Relaxed structures: TaNb2VO10

Hydrostatic pressure was applied to TaNb2VO10. The atoms and the lattice relaxed at each pressure.

TaNb2VO10 (Cm), unstable to distortion according to a learned potential, relaxed in r2SCAN (VASP):
{"group": "Cm", "cell": {"a": 7.624, "b": 7.509, "c": 6.867, "beta": 109.57}, "sites": [["Nb", "2a", 0.0704, 0, 0.8136], ["Nb", "2a", 0.0735, 0.5, 0.7946], ["O", "2a", 0.0127, 0, 0.4898], ["O", "2a", 0.0187, 0.5, 0.5007], ["O", "2a", 0.1625, 0, 0.1311], ["O", "2a", 0.1719, 0.5, 0.1399], ["O", "2a", 0.3324, 0.5, 0.8713], ["O", "2a", 0.3383, 0, 0.8796], ["O", "4b", 0.0329, 0.248, 0.77], ["O", "4b", 0.4381, 0.2621, 0.198], ["Ta", "2a", 0.4407, 0, 0.2119], ["V", "2a", 0.4371, 0.5, 0.2315]]}

TaNb2VO10 (Cm), unstable to distortion according to a learned potential, relaxed in PBEsol (VASP):
{"group": "Cm", "cell": {"a": 7.615, "b": 7.503, "c": 6.835, "beta": 109.51}, "sites": [["Nb", "2a", 0.07, 0, 0.8129], ["Nb", "2a", 0.0739, 0.5, 0.7967], ["O", "2a", 0.0117, 0, 0.4905], ["O", "2a", 0.019, 0.5, 0.5014], ["O", "2a", 0.1626, 0, 0.1318], ["O", "2a", 0.1715, 0.5, 0.1389], ["O", "2a", 0.3335, 0.5, 0.8716], ["O", "2a", 0.3382, 0, 0.8787], ["O", "4b", 0.0332, 0.2482, 0.7698], ["O", "4b", 0.4381, 0.2623, 0.1979], ["Ta", "2a", 0.4399, 0, 0.2112], ["V", "2a", 0.4372, 0.5, 0.2309]]}

TaNb2VO10 (Cm), at 2 GPa, relaxed in r2SCAN (VASP):
{"group": "Cm", "cell": {"a": 7.576, "b": 7.47, "c": 6.87, "beta": 110.9}, "sites": [["Nb", "2a", 0.0641, 0, 0.8076], ["Nb", "2a", 0.0694, 0.5, 0.7962], ["O", "2a", 0.0225, 0, 0.4917], ["O", "2a", 0.0324, 0.5, 0.5049], ["O", "2a", 0.1645, 0, 0.1321], ["O", "2a", 0.1734, 0.5, 0.1388], ["O", "2a", 0.3322, 0.5, 0.8796], ["O", "2a", 0.3339, 0, 0.8804], ["O", "4b", 0.0182, 0.2485, 0.7628], ["O", "4b", 0.442, 0.2618, 0.1994], ["Ta", "2a", 0.4444, 0, 0.2145], ["V", "2a", 0.4427, 0.5, 0.23]]}

TaNb2VO10 (Cm), at 2 GPa, relaxed in PBEsol (VASP):
{"group": "Cm", "cell": {"a": 7.57, "b": 7.464, "c": 6.836, "beta": 110.76}, "sites": [["Nb", "2a", 0.0641, 0, 0.8077], ["Nb", "2a", 0.0699, 0.5, 0.7981], ["O", "2a", 0.0205, 0, 0.4924], ["O", "2a", 0.0319, 0.5, 0.5051], ["O", "2a", 0.1645, 0, 0.1328], ["O", "2a", 0.1731, 0.5, 0.138], ["O", "2a", 0.3332, 0.5, 0.8792], ["O", "2a", 0.3341, 0, 0.8794], ["O", "4b", 0.0193, 0.2487, 0.763], ["O", "4b", 0.4419, 0.262, 0.199], ["Ta", "2a", 0.4435, 0, 0.2136], ["V", "2a", 0.4426, 0.5, 0.2297]]}

TaNb2VO10 (Cm), at 4 GPa, relaxed in r2SCAN (VASP):
{"group": "Cm", "cell": {"a": 7.522, "b": 7.426, "c": 6.886, "beta": 112.58}, "sites": [["Nb", "2a", 0.0556, 0, 0.8014], ["Nb", "2a", 0.0628, 0.5, 0.7959], ["O", "2a", 0.03, 0, 0.4947], ["O", "2a", 0.0489, 0.5, 0.5109], ["O", "2a", 0.1676, 0, 0.1334], ["O", "2a", 0.1753, 0.5, 0.1362], ["O", "2a", 0.329, 0, 0.882], ["O", "2a", 0.3318, 0.5, 0.8882], ["O", "4b", 0.0009, 0.2492, 0.7523], ["O", "4b", 0.4491, 0.2614, 0.2025], ["Ta", "2a", 0.4499, 0, 0.2183], ["V", "2a", 0.449, 0.5, 0.2294]]}

TaNb2VO10 (Cm), at 4 GPa, relaxed in PBEsol (VASP):
{"group": "Cm", "cell": {"a": 7.522, "b": 7.412, "c": 6.868, "beta": 112.71}, "sites": [["Nb", "2a", 0.0554, 0, 0.803], ["Nb", "2a", 0.0626, 0.5, 0.7969], ["O", "2a", 0.0255, 0, 0.495], ["O", "2a", 0.0464, 0.5, 0.5109], ["O", "2a", 0.1685, 0, 0.1334], ["O", "2a", 0.1761, 0.5, 0.1358], ["O", "2a", 0.3293, 0, 0.8809], ["O", "2a", 0.3321, 0.5, 0.8877], ["O", "4b", 0.0009, 0.2492, 0.7525], ["O", "4b", 0.4526, 0.2616, 0.2023], ["Ta", "2a", 0.4494, 0, 0.2172], ["V", "2a", 0.4477, 0.5, 0.2295]]}

TaNb2VO10 (Cm), at 6 GPa, relaxed in r2SCAN (VASP):
{"group": "Cm", "cell": {"a": 7.473, "b": 7.369, "c": 6.944, "beta": 114.97}, "sites": [["Nb", "2a", 0.0447, 0, 0.7967], ["Nb", "2a", 0.0532, 0.5, 0.7929], ["O", "2a", 0.0289, 0, 0.4973], ["O", "2a", 0.059, 0.5, 0.5177], ["O", "2a", 0.1731, 0, 0.1329], ["O", "2a", 0.1792, 0.5, 0.1325], ["O", "2a", 0.3239, 0, 0.8837], ["O", "2a", 0.3304, 0.5, 0.8957], ["O", "4b", 0.4676, 0.2611, 0.209], ["O", "4b", 0.4806, 0.2501, 0.7397], ["Ta", "2a", 0.4572, 0, 0.2225], ["V", "2a", 0.454, 0.5, 0.2306]]}

TaNb2VO10 (Cm), at 6 GPa, relaxed in PBEsol (VASP):
{"group": "Cm", "cell": {"a": 7.465, "b": 7.334, "c": 6.958, "beta": 116.0}, "sites": [["Nb", "2a", 0.0404, 0, 0.7959], ["Nb", "2a", 0.0492, 0.5, 0.7925], ["O", "2a", 0.0222, 0, 0.4972], ["O", "2a", 0.0583, 0.5, 0.5197], ["O", "2a", 0.1755, 0, 0.1314], ["O", "2a", 0.1807, 0.5, 0.1295], ["O", "2a", 0.322, 0, 0.8833], ["O", "2a", 0.3301, 0.5, 0.898], ["O", "4b", 0.473, 0.2499, 0.7357], ["O", "4b", 0.4796, 0.2612, 0.2136], ["Ta", "2a", 0.4604, 0, 0.223], ["V", "2a", 0.456, 0.5, 0.2309]]}

TaNb2VO10 (Cm), at 8 GPa, relaxed in r2SCAN (VASP):
{"group": "Cm", "cell": {"a": 7.423, "b": 7.278, "c": 7.055, "beta": 118.53}, "sites": [["Nb", "2a", 0.4615, 0, 0.2133], ["Nb", "2a", 0.4722, 0.5, 0.2113], ["O", "2a", 0.1709, 0, 0.0952], ["O", "2a", 0.1837, 0.5, 0.1151], ["O", "2a", 0.3175, 0, 0.877], ["O", "2a", 0.319, 0.5, 0.8712], ["O", "2a", 0.4356, 0, 0.4746], ["O", "2a", 0.4849, 0.5, 0.5041], ["O", "4b", 0.048, 0.2511, 0.2775], ["O", "4b", 0.4962, 0.2614, 0.7721], ["Ta", "2a", 0.0298, 0.5, 0.7719], ["V", "2a", 0.0365, 0, 0.767]]}
